Trigonal CoAlNi2 from first principles

CoAlNi2 was derived from CoPdNi2 (R3m; itself made from Ni by substitution) by replacing Pd by Al.

VASP relaxed the cell in PBE, with PBE PAW potentials (Al, Co, Ni), a 450 eV cutoff, Gaussian smearing of 0.1 eV. A copy was also relaxed with the machine-learned potential PET-OMat-S.

Computing times, on virtual CPUs of a shared server
Method | k-points | One run
PBE (VASP) | 17×17×17 | 2.7 min on 4 CPUs
PET-OMat-S | n/a | under 1 s on 1 CPU
One run is the wall time to compute the 4-atom cell from scratch, at fixed geometry with those k-points, plus any analysis of its bands, orbitals and charges, which differs between methods.

The plasma energy is the unscreened one, from the bands' slopes on the Fermi surface, which was sampled on a fine grid of its own, and not on the k-mesh. It is not the plasmon's energy, which is shifted by transitions between bands. Among metals that have been measured, Drude fits to optical data mostly come within 10% of such values for simple and noble metals. They are up to about 40% lower for transition metals and their compounds, and lower still for strongly correlated ones. The mean over directions is a root mean square. Bulk CoAlNi2 was computed with parallel spins. At its relaxed geometry under PBE, one antiparallel start ends about 55 meV per magnetic atom higher, and no other order was tried.

Method | Formation energy (eV/atom) | Spin moment per atom (μB) | Volume per atom (Å³) | Drude plasma energy (mean over directions), in eV
PBE | −0.105 | 0.50 | 11.63 | 4.74
PET-OMat-S | −0.112 | n/a | 11.54 | n/a

It has no band gap in PBE, and the states at the Fermi level are mainly Ni d and Co d. In Quantum ESPRESSO, PBE gives a spin moment per atom of 0.55 μB.

At 0 K, PET-OMat-S finds no imaginary vibration in a supercell of 64 atoms.

The crystal is trigonal (R3m). Its primitive cell in JSON:
{"lattice_angstrom": [[1.3005, 2.2525, 0.0], [-1.3005, 2.2525, 0.0], [0.0, -1.5017, 7.9431]], "species": ["Co", "Ni", "Ni", "Al"], "fractional": [[0.7506, 0.7506, 0.2518], [0.2506, 0.2506, 0.7519], [0.4991, 0.4991, 0.4972], [0.9997, 0.9997, 0.9991]]}